Crystal record: RbTaOI4 (C2)

This crystal was built from RbTaOBr4 (C2) by replacing Br by I.

Method
Our DFT code relaxed the cell in r2SCAN+D3(BJ), with our DFT code's soft PAW datasets, plane waves to 500 eV, Gaussian smearing of 0.02 eV. A copy was also relaxed with the hybrid HSE06+D3(BJ) (our DFT code) and rVV10 (our DFT code).

Computing times, on virtual CPUs of a shared AMD EPYC server
Method | k-points | One run
r2SCAN+D3(BJ) (our DFT code) | 7×7×3 | 2.2 min on 1 CPU
r2SCAN+D3(BJ) (VASP) | 7×7×3 | not given
rVV10 (our DFT code) | 7×7×3 | 81 s on 1 CPU
rSCAN (VASP) | 7×7×3 | not given
MVS (VASP) | 7×7×3 | not given
DD-RSH-CAM (our DFT code) | 4×4×2 | 2.4 min on 1 CPU
HSE06+D3(BJ) (our DFT code) | 4×4×2 | 2 min on 1 CPU
One run is the wall time to compute the 7-atom cell from scratch, at fixed geometry with those k-points, plus any analysis of its bands, orbitals and charges, which differs between methods. One run of DD-RSH-CAM (our DFT code) leaves out the run for its permittivity. Semilocal runs correct the energies, forces and stresses of HSE06+D3(BJ) (our DFT code) for a coarse k-mesh, and a single run's time leaves them out.

Spin-orbit coupling is left out of the properties listed below, though the crystal holds I. The formation energy's elemental references include the I2 molecule. HSE06+D3(BJ) (our DFT code): In tests on layered crystals, this functional made a layer's own lattice about 1% too small, and put the layers about 3% too close. The HSE06+D3(BJ) k-mesh is coarse, which can put its gap about 0.05 eV off.

Properties
Property | r2SCAN+D3(BJ) | HSE06+D3(BJ) | rVV10
Band gap (eV) | 1.23 | 1.77 | 0.79
Formation energy (eV/atom) | −1.585 | −1.576 | −1.563
Volume per atom (Å³) | 33.89 | 31.83 | 33.57
Bulk modulus (GPa) | n/a | 19 | 19
Harmonic-mean electron mass (m_e) | 1.381 | n/a | n/a
Harmonic-mean hole mass (m_e) | n/a | 0.82 | 0.80

In r2SCAN+D3(BJ) the gap is nearly direct; the valence edge is mainly I p; the conduction edge is mainly Ta d. The hybrid DD-RSH-CAM in our DFT code disagrees on the band gap, giving 2.40 eV.

Stability
At 0 K, r2SCAN+D3(BJ) finds no imaginary vibration at the zone centre. LDA in the program GPAW relaxes the crystal into a higher symmetry, or very nearly so.

Structure
The crystal is monoclinic, C2 (No. 5), with a = 14.637 Å, b = 4.002 Å, c = 8.482 Å, β = 107.3°. Its sites are O 2b (0, 0.998, 1/2); I 4c (0.1396, 0.504, 0.342), 4c (0.3555, 0.003, 0.200); Rb 2a (0, 0.002, 0); Ta 2b (0, 0.451, 1/2). Rb has 8 I at 3.61 to 3.68 Å; Ta has 4 I at 2.77 to 2.79 and 2 O at 1.81 to 2.19 Å.